Crystal record: Co2ZnSn (Fm-3m)

The starting structure is a calculated one from the Alexandria database (agm002143981).

How was it computed?
Our DFT code relaxed the cell in r2SCAN, with our DFT code's soft PAW datasets, plane waves to 500 eV, Gaussian smearing of 0.1 eV. That geometry also served for PBEsol+SOC (VASP). A copy was also relaxed with the hybrid HSE06 (our DFT code) and PBEsol (our DFT code).

Computing times, on virtual CPUs of a shared AMD EPYC server
Method | k-points | One run
r2SCAN (our DFT code) | 12×12×12 | 55 s on 1 CPU
r2SCAN (GPAW) | 12×12×12 | not given
PBEsol (our DFT code) | 12×12×12 | 41 s on 1 CPU
PBEsol+SOC (VASP) | 12×12×12 | not given
r2SCAN (our DFT code, second run) | 12×12×12 | 58 s on 1 CPU
rMGGAC (VASP) | 12×12×12 | not given
HSE06 (our DFT code) | 10×10×10 | 25 s on 12 CPUs
PBEsol+DMFT (w2dynamics) | 12×12×12 | not given
One run is the wall time to compute the 4-atom cell from scratch, at fixed geometry with those k-points, plus any analysis of its bands, orbitals and charges, which differs between methods. DMFT's k-points and times are for primitive cells, which can have fewer atoms, and one run covers its bands and all the iterations of its loop.

r2SCAN tends to overstate a metal's moments. HSE06 tends to make a metal's bands too wide and its moments too large, so a GGA is often nearer to measurement. The density of states is a broadened average over interpolated bands, and can be 20% or more from the value at the Fermi level itself. The spins were started parallel, and another order may lie lower. A review of the runs doubts the spin moment per atom and density of states from rMGGAC (VASP), as the run may have ended in a false, metastable or unconverged electronic or spin state.

What does the calculation predict?
Formation energy (eV/atom): r2SCAN gives 0.090, PBEsol gives −0.062
Spin moment per atom (μB): r2SCAN gives 0.30, HSE06 gives 0.84, PBEsol gives 0.09, PBEsol+SOC gives 0.10
Volume per atom (Å³): r2SCAN gives 13.20, PBEsol gives 12.90
Bulk modulus (GPa): PBEsol gives 176
Density of states at E_F (states/eV per atom): r2SCAN gives 0.51, HSE06 gives 0.51, PBEsol gives 0.68, PBEsol+SOC gives 0.68
Shear modulus (GPa): PBEsol gives 45
Highest phonon at Γ (cm⁻¹): r2SCAN gives 229, PBEsol gives 232

It has no band gap in r2SCAN, and the states at the Fermi level are mainly Co d. It has none in HSE06 either. Dynamical mean-field theory (PBEsol+DMFT in w2dynamics; U = 7.3 eV and J = 0.88 eV on Co d) describes the paramagnet at 600 K. Such results depend on U and J. The paramagnet is a Fermi liquid. It has a mass enhancement of 1.6 and no large unscreened d moment.

What is known of its stability?
At 0 K, r2SCAN finds no imaginary vibration at the zone centre. In r2SCAN it is unstable against its elements.

Where are the atoms?
data_Co2ZnSn
_symmetry_space_group_name_H-M 'Fm-3m'
_symmetry_Int_Tables_number 225
_cell_length_a 5.955
_cell_length_b 5.955
_cell_length_c 5.955
_cell_angle_alpha 90
_cell_angle_beta 90
_cell_angle_gamma 90
loop_
_atom_site_label
_atom_site_fract_x
_atom_site_fract_y
_atom_site_fract_z
Co1 0.25 0.25 0.25
Zn1 0 0 0
Sn1 0 0 0.5